Relaxed structures from a DFT study of Cu on Ba's site in BaTiO3 (R3m)

They can include metastable forms and reference structures, such as a clean host or a free molecule. Learned potentials proposed many of the starting structures, and made any amorphous part.

A periodic cell (Ba11CuO36Ti12, net moment 1 μB), relaxed in DD-RSH-CAM:
60
Lattice="-5.6797 6.5584 -4.6628 2.8399 8.198 4.6628 5.6797 6.5584 -4.6628" pbc="T T T"
Ba 0.039 9.873 -6.975
O 2.789 9.876 -6.955
O -2.886 9.779 -6.876
O -0.029 14.778 -6.871
O 1.461 17.276 -6.851
O 1.357 12.346 -6.819
Ti 0.073 13.205 -5.959
Ti -2.736 8.237 -5.833
Ba 0.003 6.568 -4.659
Ba 2.863 11.499 -4.651
O -2.995 6.54 -4.579
O 2.769 6.565 -4.594
O -1.494 8.961 -4.596
O 1.334 9.028 -4.56
O 4.196 9.061 -4.619
O -0.05 11.391 -4.551
Ba -2.832 11.47 -4.639
O 1.403 13.968 -4.601
Ba 0.028 16.408 -4.611
O 2.841 16.417 -4.56
O 4.191 13.979 -4.547
Ti 5.664 9.781 -3.637
Ti 3.028 5.039 -3.516
Ti 0.105 9.878 -3.533
Ti 2.945 14.783 -3.529
Ba -2.847 8.177 -2.36
Ba 0.157 13.049 -2.441
O -1.445 5.747 -2.269
Ba 2.853 8.232 -2.313
O 1.342 10.609 -2.299
O 2.818 13.082 -2.259
Ba 5.741 13.112 -2.3
O 4.206 15.568 -2.272
O 1.342 5.765 -2.215
O 4.194 5.752 -2.244
O -0.029 8.124 -2.201
O -1.497 10.69 -2.204
O 4.181 10.672 -2.212
O 1.33 15.592 -2.221
O -2.846 13.176 -2.12
O -1.525 15.512 -2.15
Ti 0.046 6.563 -1.247
Ti -2.821 11.398 -1.205
Ti 2.994 11.529 -1.164
Ti 5.785 16.333 -1.164
Cu -1.852 14.18 -0.732
Ba 0.03 9.837 0.012
O 4.166 12.279 0.019
O 1.347 2.553 0.125
O -0.051 4.87 0.122
O 1.422 7.365 0.115
O 4.188 7.404 0.128
O 2.822 9.794 0.12
O 1.324 12.333 0.101
O 6.981 12.31 0.148
O -1.48 12.424 0.099
Ti 2.884 8.187 1.098
Ti 0.075 13.046 1.189
O 1.281 9.084 2.405
Ba 2.887 11.44 2.351

A periodic cell (Ba11CuO36Ti12, charge -1), relaxed in DD-RSH-CAM:
60
Lattice="-5.6797 6.5584 -4.6628 2.8399 8.198 4.6628 5.6797 6.5584 -4.6628" pbc="T T T"
O -2.834 9.767 -6.858
O 2.836 9.769 -6.856
O -1.403 12.303 -6.861
O 1.408 12.303 -6.862
O 0.002 14.746 -6.867
O 1.488 17.249 -6.853
Ti 0.003 13.116 -6.033
Ba -2.842 11.463 -4.671
Ba 2.849 11.474 -4.672
O -2.815 6.521 -4.554
O -4.278 9.059 -4.554
O 1.379 18.852 -4.554
O 2.819 6.517 -4.546
O -1.379 9.033 -4.529
O 1.381 9.038 -4.528
O 4.287 9.058 -4.549
O 0.001 11.422 -4.544
O 1.47 13.967 -4.543
O 4.224 13.96 -4.526
O 2.848 16.355 -4.528
Ti -0.003 9.838 -3.601
Ti 5.684 9.758 -3.635
Ti 2.839 14.753 -3.6
Ba -2.848 8.194 -2.354
Ba 2.849 8.188 -2.367
Ba -0.012 13.12 -2.355
Ba 2.842 18.041 -2.351
Ba 5.687 13.104 -2.338
O -1.377 5.771 -2.192
O 1.379 5.77 -2.193
O 0 8.164 -2.198
O -1.457 10.693 -2.206
O 1.454 10.685 -2.204
O 4.204 10.682 -2.193
O -2.834 13.099 -2.204
O 2.834 13.078 -2.204
O -1.398 15.584 -2.206
O 1.373 15.591 -2.207
O 4.309 15.593 -2.194
Ti -0.001 6.55 -1.269
Ti -2.836 11.509 -1.252
Ti 2.839 11.48 -1.263
Ti -0.024 16.378 -1.257
Ti 5.705 16.38 -1.257
Ba -0.004 9.84 -0.003
Ba 5.684 9.847 -0.01
Ba 2.841 14.746 -0.001
O 0.004 4.865 0.132
O 1.462 7.4 0.127
O 4.212 7.41 0.105
O 2.834 9.8 0.122
O -1.37 12.294 0.112
O 1.369 12.327 0.13
O 4.311 12.324 0.133
Ti 2.844 8.193 1.036
Ti -0.062 13.157 1.026
Ti 5.744 13.152 1.028
Ba 2.838 11.482 2.315
O 1.401 9.026 2.466
Cu 2.835 8.214 3.896

A periodic cell (Ba11CuO36Ti12, charge +1), relaxed in HSE06:
60
Lattice="-5.6797 6.5584 -4.6628 2.8399 8.198 4.6628 5.6797 6.5584 -4.6628" pbc="T T T"
Ba 0.035 9.872 -6.957
O 2.774 9.899 -7
O -2.905 9.787 -6.891
O -0.027 14.776 -6.872
O 1.461 17.299 -6.861
O 1.371 12.341 -6.812
Ti 0.048 13.176 -5.993
Ti -2.732 8.266 -5.828
Ba 0.02 6.56 -4.655
O -3.116 6.555 -4.617
O 2.775 6.555 -4.601
O -1.507 8.935 -4.591
O 1.346 9.02 -4.561
O 4.204 9.066 -4.62
O -0.043 11.389 -4.553
Ba -2.829 11.466 -4.627
Ba 2.873 11.483 -4.647
O 1.444 13.989 -4.583
O 4.207 13.988 -4.552
Ba 0.03 16.394 -4.618
O 2.864 16.459 -4.562
Ti 5.654 9.776 -3.648
Ti 3.011 4.999 -3.521
Ti 0.122 9.866 -3.518
Ti 2.927 14.747 -3.539
Ti -2.743 4.841 -3.426
Ba 0.194 13.028 -2.466
Ba 0.032 3.24 -2.288
O -1.468 5.757 -2.31
Ba -2.868 8.184 -2.341
Ba 2.869 8.217 -2.33
O 1.36 10.604 -2.296
O 2.843 13.095 -2.264
Ba 5.732 13.103 -2.296
O 4.198 5.738 -2.237
O 1.345 5.764 -2.215
O -0.024 8.131 -2.198
O -1.486 10.71 -2.2
O 4.193 10.672 -2.203
O 1.324 15.589 -2.216
O 4.225 15.587 -2.249
O -1.566 15.477 -2.068
O -2.834 13.25 -2.048
Ti 0.06 6.558 -1.232
Ti -2.837 11.365 -1.181
Ti 2.996 11.528 -1.157
Ti 5.758 16.271 -1.165
Cu -1.771 14.131 -0.824
Ba 0.028 9.834 0.014
O 4.175 12.284 0.039
O 1.36 2.578 0.12
O -0.061 4.897 0.102
O 1.432 7.356 0.122
O 4.199 7.403 0.147
O 2.841 9.802 0.141
O 1.315 12.346 0.074
O 6.972 12.284 0.148
O -1.542 12.534 0.067
Ti 2.856 8.192 1.076
O 1.278 9.086 2.379

A periodic cell (Ba11CuO36Ti12, net moment 1 μB), relaxed in HSE06:
60
Lattice="-5.6797 6.5584 -4.6628 2.8399 8.198 4.6628 5.6797 6.5584 -4.6628" pbc="T T T"
O -2.87 9.764 -6.872
O 2.85 9.758 -6.866
O -1.428 12.246 -6.88
O 1.416 12.257 -6.886
O -0.017 14.684 -6.816
Ti 0.024 13.089 -6.02
Ba 0.017 6.573 -4.67
Ba 2.86 11.469 -4.656
Ba 0.005 16.384 -4.653
O -4.36 8.908 -4.562
O 4.306 8.888 -4.567
O -1.437 9.013 -4.571
O 1.401 9.019 -4.551
Ba -2.833 11.485 -4.64
O 1.469 13.915 -4.551
O 1.37 18.796 -4.585
O -2.793 6.491 -4.537
O 2.778 6.466 -4.529
O -0.007 11.405 -4.548
O 4.232 13.937 -4.542
O 2.829 16.324 -4.537
Ti 2.849 14.737 -3.627
Ti 0.034 9.897 -3.542
Ti 5.729 9.926 -3.469
Ba 0.008 3.448 -2.437
Ba -2.857 8.217 -2.342
Ba 2.876 8.184 -2.347
O 4.21 10.629 -2.256
O 7.038 10.582 -2.302
O -2.855 12.991 -2.263
Ba -0.003 13.147 -2.328
Ba 5.725 13.145 -2.295
Ba 2.86 18.024 -2.337
O -1.413 5.755 -2.23
O 1.36 5.772 -2.186
O -0.011 8.155 -2.216
O -1.456 10.648 -2.23
O 1.414 10.647 -2.248
O 2.839 13.053 -2.215
O 1.34 15.58 -2.217
O 4.32 15.575 -2.205
O -1.494 15.541 -2.107
Ti 0.009 6.6 -1.264
Ti 2.875 11.522 -1.235
Ti -2.729 11.596 -1.174
Ti 0.057 16.444 -1.211
Ti 5.656 16.43 -1.215
Cu -0.019 1.159 -0.733
Ba 0.017 9.85 0.006
O -0.018 4.836 0.121
O 1.416 7.399 0.131
O 4.203 7.392 0.145
O 2.827 9.785 0.136
O -1.414 12.243 0.054
O 1.37 12.308 0.091
O 4.257 12.267 0.057
Ti 5.809 13.155 1.048
Ti 2.849 8.201 1.07
Ti -0.025 13.201 1.062
O 1.458 8.982 2.556

A periodic cell (Ba11CuO36Ti12, charge +1), relaxed in DD-RSH-CAM:
60
Lattice="-5.6797 6.5584 -4.6628 2.8399 8.198 4.6628 5.6797 6.5584 -4.6628" pbc="T T T"
Ba 0.029 9.874 -6.964
O 2.771 9.897 -6.994
O -2.902 9.772 -6.881
O -0.031 14.778 -6.877
O 1.463 17.305 -6.858
O 1.364 12.344 -6.817
Ti 0.052 13.184 -5.999
Ti -2.731 8.26 -5.825
Ba 2.862 11.485 -4.65
O -3.12 6.538 -4.622
O 2.775 6.556 -4.601
O -1.501 8.938 -4.585
O 1.339 9.02 -4.555
O 4.201 9.069 -4.622
O -0.044 11.376 -4.551
Ba -2.826 11.462 -4.631
O 1.44 13.988 -4.589
Ba 0.034 16.39 -4.622
O 2.86 16.459 -4.566
O 4.201 13.99 -4.549
Ti 5.659 9.776 -3.65
Ti 3.012 5.011 -3.529
Ti 0.119 9.86 -3.523
Ti 2.937 14.743 -3.526
Ti -2.745 4.846 -3.426
Ba 0.205 13.016 -2.488
Ba 0.033 3.241 -2.295
O -1.469 5.757 -2.307
Ba -2.871 8.188 -2.341
Ba 2.865 8.219 -2.332
O 1.367 10.608 -2.292
O 2.843 13.096 -2.268
Ba 5.731 13.106 -2.294
O 4.222 15.585 -2.259
O 4.199 5.745 -2.238
O 1.339 5.768 -2.21
O -0.025 8.125 -2.197
O -1.493 10.712 -2.193
O 4.186 10.679 -2.199
O 1.319 15.592 -2.208
O -1.555 15.46 -2.053
O -2.813 13.256 -2.037
Ti 0.058 6.556 -1.232
Ti -2.835 11.361 -1.175
Ti 2.994 11.52 -1.159
Ti 5.767 16.287 -1.166
Cu -1.74 14.114 -0.84
Ba 0.027 9.836 0.007
O 4.178 12.286 0.036
Ba 2.857 14.755 -0.001
O 1.354 2.577 0.122
O -0.062 4.892 0.102
O 1.434 7.36 0.128
O 2.841 9.801 0.143
O 1.307 12.352 0.087
O -1.536 12.543 0.055
O 4.186 7.409 0.152
O 6.97 12.293 0.151
Ti 2.854 8.19 1.08
O 1.275 9.089 2.386

A periodic cell (Ba11CuO36Ti12, net moment 1 μB), relaxed in DD-RSH-CAM:
60
Lattice="-5.6797 6.5584 -4.6628 2.8399 8.198 4.6628 5.6797 6.5584 -4.6628" pbc="T T T"
O 2.845 9.746 -6.857
O -2.861 9.758 -6.863
O -1.426 12.238 -6.886
O 1.41 12.255 -6.887
O -0.015 14.676 -6.81
Ti 0.016 13.081 -6.03
Ba 0.014 6.558 -4.662
Ba 2.861 11.47 -4.671
Ba 0.008 16.387 -4.652
O 4.316 8.892 -4.566
O -1.43 9.013 -4.57
O 1.394 9.021 -4.55
Ba -2.836 11.491 -4.649
O 1.371 18.799 -4.584
O -2.801 6.49 -4.534
O 2.785 6.461 -4.529
O -0.004 11.398 -4.547
O 1.475 13.915 -4.548
O 4.233 13.943 -4.543
O 2.835 16.314 -4.529
Ti 0.037 9.876 -3.558
Ti 2.849 14.73 -3.632
Ti 5.734 9.924 -3.475
Ba 0.007 3.456 -2.448
Ba -2.859 8.218 -2.351
Ba 2.876 8.173 -2.354
O 4.204 10.637 -2.252
O 7.042 10.592 -2.294
O -2.854 12.992 -2.255
Ba -0.003 13.145 -2.334
Ba 5.724 13.151 -2.305
Ba 2.858 18.021 -2.345
O -1.404 5.768 -2.219
O 1.351 5.778 -2.177
O -0.013 8.164 -2.213
O -1.468 10.661 -2.219
O 1.425 10.657 -2.246
O 2.842 13.047 -2.216
O 1.34 15.581 -2.209
O 4.325 15.576 -2.199
O -1.487 15.555 -2.096
Ti -0.001 6.608 -1.263
Ti 2.874 11.51 -1.244
Ti -2.731 11.592 -1.185
Ti 0.056 16.436 -1.211
Ti 5.667 16.418 -1.221
Cu -0.011 1.148 -0.721
Ba 0.02 9.853 -0.001
O 1.315 2.361 0.104
O -0.021 4.829 0.132
O 1.43 7.418 0.14
O 2.832 9.784 0.136
O -1.41 12.248 0.058
O 1.354 12.317 0.104
O 4.266 12.272 0.066
O 4.199 7.402 0.152
Ti 5.799 13.144 1.037
Ti -0.046 13.193 1.044
Ti 2.847 8.205 1.074
O 1.465 8.992 2.562

A periodic cell (Ba11CuO36Ti12, atomic moments summing to 1 μB), relaxed in r2SCAN:
60
Lattice="-5.6797 6.5584 -4.6628 2.8399 8.198 4.6628 5.6797 6.5584 -4.6628" pbc="T T T"
Ba 0.015 9.833 -6.967
O 1.382 17.155 -6.962
O -2.87 9.769 -6.892
O 2.853 9.772 -6.898
O -1.434 12.251 -6.892
O 1.424 12.265 -6.905
O -0.013 14.71 -6.838
Ti 0.034 13.114 -5.969
Ti -2.778 8.24 -5.833
Ti 2.784 8.243 -5.839
O -2.797 6.495 -4.566
O 2.791 6.476 -4.552
Ba 0.013 6.583 -4.643
O -4.351 8.884 -4.589
O 4.312 8.878 -4.592
O -1.454 8.994 -4.603
O 1.44 8.994 -4.597
O -0.001 11.415 -4.575
Ba -2.842 11.473 -4.625
Ba 2.856 11.469 -4.634
O 1.44 13.91 -4.58
O 4.234 13.927 -4.577
O 2.832 16.337 -4.563
Ba 0.002 16.391 -4.627
O 1.398 18.797 -4.598
Ti 2.841 14.75 -3.585
Ti -2.858 5.016 -3.541
Ti 0.002 9.931 -3.448
Ti 5.702 9.91 -3.436
Ba 0.007 3.426 -2.402
O -1.433 5.737 -2.269
Ba -2.852 8.218 -2.321
Ba 2.868 8.195 -2.329
O -1.405 10.627 -2.269
O 1.41 10.633 -2.274
O 4.233 10.621 -2.284
O -2.854 13.003 -2.275
Ba -0.014 13.148 -2.301
Ba 5.707 13.143 -2.29
O 1.391 5.752 -2.231
O -0.005 8.149 -2.236
O 2.835 13.064 -2.245
O 1.364 15.564 -2.249
O 4.292 15.559 -2.246
O -1.509 15.519 -2.15
Ti 0.032 6.595 -1.209
Ti 2.861 11.549 -1.161
Ti -2.784 11.622 -1.103
Cu -0.023 1.113 -0.735
Ba 0.006 9.845 0.041
O 1.4 12.286 0.05
O 4.252 12.263 0.036
O -0.013 4.841 0.088
O 1.398 7.376 0.094
O 4.212 7.381 0.12
O 2.825 9.784 0.111
O -1.417 12.244 0.051
Ti 2.859 8.196 1.115
Ti 5.803 13.188 1.109
O 1.463 8.966 2.526
